Relaxed structures: SnGe

Films of SnGe with (100) faces were cut to different thicknesses. Each has the bulk's composition, and bare surfaces. The in-plane lattice was held at the bulk's, and all atoms relaxed.

SnGe (Fmmm), relaxed in LDA (VASP):
{"group": "Fmmm", "cell": {"a": 5.388, "b": 5.978, "c": 11.164}, "sites": [["Ge", "8h", 0, 0.2136, 0.5], ["Sn", "8i", 0, 0, 0.1985]]}

The (100) surface of SnGe (Fmmm), 8.2 Å film, relaxed in PBE (GPAW):
12
Lattice="6.503 -0.007 0 -2.8518 5.3883 0 0 0 18.4829" pbc="T T F"
Sn -0.149 1.645 6.354
Sn 3.8 3.736 6.354
Ge 2.647 1.139 6.721
Ge 1.004 4.243 6.721
Sn 5.314 1.088 9.241
Ge 2.421 1.566 9.241
Ge 1.231 3.815 9.241
Sn -1.663 4.293 9.241
Ge 2.647 1.139 11.762
Ge 1.004 4.243 11.762
Sn -0.149 1.645 12.129
Sn 3.8 3.736 12.129

The (100) surface of SnGe (Fmmm), 11.0 Å film, relaxed in PBE (GPAW):
16
Lattice="6.503 -0.007 0 -2.8518 5.3883 0 0 0 21.2244" pbc="T T F"
Sn -0.138 1.652 6.413
Sn 3.789 3.73 6.413
Ge 2.65 1.133 6.748
Ge 1.002 4.248 6.748
Sn 5.282 1.071 9.163
Sn -1.631 4.31 9.163
Ge 2.43 1.548 9.296
Ge 1.221 3.833 9.296
Ge 2.647 1.139 11.929
Ge 1.004 4.243 11.929
Sn -0.205 1.616 12.062
Sn 3.856 3.765 12.062
Ge 2.427 1.554 14.476
Ge 1.224 3.828 14.476
Sn 5.215 1.036 14.811
Sn -1.564 4.346 14.811

The (100) surface of SnGe (Fmmm), 11.0 Å film, relaxed in LDA (VASP):
16
Lattice="6.3309 -0.0317 0 -2.7969 5.2846 0 0 0 21.2244" pbc="T T F"
Sn -0.161 1.606 6.489
Sn 3.695 3.647 6.489
Ge 2.575 1.099 6.816
Ge 0.959 4.153 6.816
Sn 5.157 1.038 9.194
Sn -1.623 4.215 9.194
Ge 2.36 1.506 9.322
Ge 1.174 3.747 9.322
Ge 2.572 1.105 11.902
Ge 0.962 4.148 11.902
Sn -0.225 1.572 12.03
Sn 3.759 3.681 12.03
Ge 2.357 1.511 14.408
Ge 1.177 3.742 14.408
Sn 5.093 1.004 14.736
Sn -1.559 4.248 14.736
